Sr4Sb2O (I4mm)

This crystal was built from Sr4Bi2O (I4mm) by replacing Bi by Sb.

The geometry is from PBEsol (our DFT code, 420 eV cutoff) under symmetry constraints. Single-point runs followed with the hybrid HSE06 (our DFT code) and the hybrid DD-RSH-CAM+SOC (our DFT code). Values from the machine-learned potential SevenNet-l3i5 follow a separate relaxation.

Computing times, on virtual CPUs of a shared AMD EPYC server
Method | k-points | One run
PBEsol (our DFT code) | 5×5×5 | 29 s on 1 CPU
r2SCAN (our DFT code) | 5×5×5 | 22 s on 1 CPU
TM (VASP) | 5×5×5 | not given
HSE06 (our DFT code) | 3×3×3 | 50 s on 1 CPU
DD-RSH-CAM+SOC (our DFT code) | 3×3×3 | 3.6 min on 2 CPUs
SevenNet-l3i5 | n/a | under 1 s on 1 CPU
One run is the wall time to compute the 7-atom cell from scratch, at fixed geometry with those k-points, plus any analysis of its bands, orbitals and charges, which differs between methods. One run of DD-RSH-CAM+SOC (our DFT code) leaves out the run for its permittivity. Semilocal runs correct the energies, forces and stresses of HSE06 (our DFT code) for a coarse k-mesh, and a single run's time leaves them out.

DD-RSH-CAM is a range-separated dielectric-dependent hybrid on PBE, with full exact exchange at short range and a share 1/ε∞ at long range. Its range is here the published mean, and isn't fitted. By the cell's electronic permittivity in r2SCAN, 1/ε∞ is 13.9%. The HSE06 k-mesh is coarse, which can put its gap about 0.05 eV off.

data_Sr4Sb2O
_symmetry_space_group_name_H-M 'I4mm'
_symmetry_Int_Tables_number 107
_cell_length_a 4.918
_cell_length_b 4.918
_cell_length_c 17.2
_cell_angle_alpha 90
_cell_angle_beta 90
_cell_angle_gamma 90
loop_
_atom_site_label
_atom_site_fract_x
_atom_site_fract_y
_atom_site_fract_z
O1 0 0 0.8468
Sr1 0 0 0.0009
Sr2 0 0 0.6626
Sr3 0 0.5 0.3368
Sb1 0 0 0.4734
Sb2 0 0 0.198

At 0 K, PBEsol finds no imaginary vibration at the zone centre. Local-orbital PBEsol+D3 in the program SIESTA and TM in the program VASP relax the crystal into a higher symmetry, or very nearly so.

Property | Method and value
Band gap (eV) | PBEsol gives 0.90, HSE06 gives 1.55, DD-RSH-CAM+SOC gives 1.52
Formation energy (eV/atom) | PBEsol gives −1.623, SevenNet-l3i5 gives −1.588
Volume per atom (Å³) | PBEsol gives 29.72, SevenNet-l3i5 gives 31.24
Bulk modulus (GPa) | PBEsol gives 42, SevenNet-l3i5 gives 37
Harmonic-mean electron mass (m_e) | PBEsol gives 0.199, HSE06 gives 0.232
Harmonic-mean hole mass (m_e) | PBEsol gives 0.27, HSE06 gives 0.30
Shear modulus (GPa) | PBEsol gives 27, SevenNet-l3i5 gives 18
Debye temperature from elasticity (K) | PBEsol gives 252, SevenNet-l3i5 gives 208
Highest TO phonon at Γ (cm⁻¹) | PBEsol gives 293, SevenNet-l3i5 gives 294

In PBEsol the gap is indirect; the valence edge is mainly Sb p.